Relaxed structures: Y2CoZn4Pb4

Biaxial strain was applied to Y2CoZn4Pb4 in the (010) plane. Positive strain is tensile. Indices refer to the conventional cell of the ordered crystal (Pmm2). On the tetragonal axes of the simpler crystal in which Zn and Pb aren't told apart, (010) is of the type {100}. The atoms and the rest of the lattice relaxed, so that the only stress is the imposed one.

Y2CoZn4Pb4 (Pmm2), -1% biaxial strain in the (010) plane, relaxed in PBE (VASP):
{"group": "Pmm2", "cell": {"a": 4.393, "b": 4.593, "c": 12.077}, "sites": [["Co", "1a", 0, 0, 0.9934], ["Pb", "1b", 0, 0.5, 0.1144], ["Pb", "1b", 0, 0.5, 0.866], ["Pb", "1c", 0.5, 0, 0.5145], ["Pb", "1d", 0.5, 0.5, 0.3165], ["Y", "1a", 0, 0, 0.3067], ["Y", "1a", 0, 0, 0.6985], ["Zn", "1b", 0, 0.5, 0.52], ["Zn", "1c", 0.5, 0, 0.099], ["Zn", "1c", 0.5, 0, 0.8833], ["Zn", "1d", 0.5, 0.5, 0.6877]]}

Y2CoZn4Pb4 (Pmm2), +1% biaxial strain in the (010) plane, relaxed in PBE (VASP):
{"group": "Pmm2", "cell": {"a": 4.482, "b": 4.513, "c": 12.321}, "sites": [["Co", "1a", 0, 0, 0.9929], ["Pb", "1b", 0, 0.5, 0.1149], ["Pb", "1b", 0, 0.5, 0.868], ["Pb", "1c", 0.5, 0, 0.516], ["Pb", "1d", 0.5, 0.5, 0.3153], ["Y", "1a", 0, 0, 0.3088], ["Y", "1a", 0, 0, 0.6979], ["Zn", "1b", 0, 0.5, 0.5194], ["Zn", "1c", 0.5, 0, 0.0932], ["Zn", "1c", 0.5, 0, 0.8813], ["Zn", "1d", 0.5, 0.5, 0.6923]]}

Y2CoZn4Pb4 (Pmm2), +2% biaxial strain in the (010) plane, relaxed in PBE (VASP):
{"group": "Pmm2", "cell": {"a": 4.469, "b": 4.526, "c": 12.443}, "sites": [["Co", "1a", 0, 0, 0.0072], ["Pb", "1b", 0, 0.5, 0.4833], ["Pb", "1c", 0.5, 0, 0.1308], ["Pb", "1c", 0.5, 0, 0.8845], ["Pb", "1d", 0.5, 0.5, 0.6851], ["Y", "1a", 0, 0, 0.3023], ["Y", "1a", 0, 0, 0.6897], ["Zn", "1b", 0, 0.5, 0.1205], ["Zn", "1b", 0, 0.5, 0.9109], ["Zn", "1c", 0.5, 0, 0.4817], ["Zn", "1d", 0.5, 0.5, 0.304]]}

Y2CoZn4Pb4 (Pmm2), +2% biaxial strain in the (010) plane, other dimensions held, relaxed in PBE (VASP):
{"group": "Pmm2", "cell": {"a": 4.526, "b": 4.552, "c": 12.443}, "sites": [["Co", "1a", 0, 0, 0.9925], ["Pb", "1b", 0, 0.5, 0.1146], ["Pb", "1b", 0, 0.5, 0.8686], ["Pb", "1c", 0.5, 0, 0.5164], ["Pb", "1d", 0.5, 0.5, 0.3154], ["Y", "1a", 0, 0, 0.3085], ["Y", "1a", 0, 0, 0.6987], ["Zn", "1b", 0, 0.5, 0.5201], ["Zn", "1c", 0.5, 0, 0.0906], ["Zn", "1c", 0.5, 0, 0.8811], ["Zn", "1d", 0.5, 0.5, 0.6934]]}
